Monoclinic Ba4Tl3InBi2As2 from first principles

Ba4Tl3InBi2As2 was derived from BaTlSb (P63mc) by replacing 25% of the Tl by In in an ordered pattern, then replacing Sb by As, then replacing 50% of the As by Bi in an ordered pattern.

We optimised the atoms and lattice with plane-wave PBEsol, keeping the symmetry. We then ran the hybrid HSE06 on the result.

Computing times, on virtual CPUs of a shared AMD EPYC server
Method | k-points | One run
PBEsol | 6×4×6 | 3.3 min on 1 CPU
r2SCAN | 6×4×6 | 91 s on 2 CPUs
HSE06 | 3×2×3 | 72 s on 2 CPUs
One run is the wall time to compute the 12-atom cell from scratch, at fixed geometry with those k-points, plus any analysis of its bands, orbitals and charges, which differs between methods.

Spin-orbit coupling is left out of the properties listed below, though the crystal holds Bi and Tl.

{"space_group": "Cm (No. 8)", "abc_angstrom": [23.375, 4.735, 8.248], "angles": [90, 110.64, 90], "sites": [["Bi", "2a", 0.165, 0, 0.8372], ["As", "2a", 0.664, 0, 0.327], ["As", "2a", 0.9158, 0, 0.2479], ["Bi", "2a", 0.412, 0, 0.7444], ["Ba", "2a", 0.9993, 0, 0.6537], ["Ba", "2a", 0.4981, 0, 0.1708], ["Ba", "2a", 0.7528, 0, 0.1042], ["Ba", "2a", 0.2465, 0, 0.5674], ["In", "2a", 0.1069, 0, 0.122], ["Tl", "2a", 0.6046, 0, 0.59], ["Tl", "2a", 0.3577, 0, 0.3397], ["Tl", "2a", 0.8505, 0, 0.8691]]}

At 0 K, PBEsol finds no imaginary vibration at the zone centre. Its PBEsol energy of mixing from Ba4Tl3InAs4 and Ba4Tl3InBi4 in the Cm structure is +14 meV/atom.

Property | Method and value
Band gap (eV) | PBEsol gives 0.74, HSE06 gives 1.06
Formation energy (eV/atom) | PBEsol gives −0.659
Volume per atom (Å³) | PBEsol gives 35.60
Bulk modulus (GPa) | PBEsol gives 32

In PBEsol the gap is indirect. The hybrid DD-r2SCANH in a DFT program has no result, as it needs a permittivity, and no sound one was reached.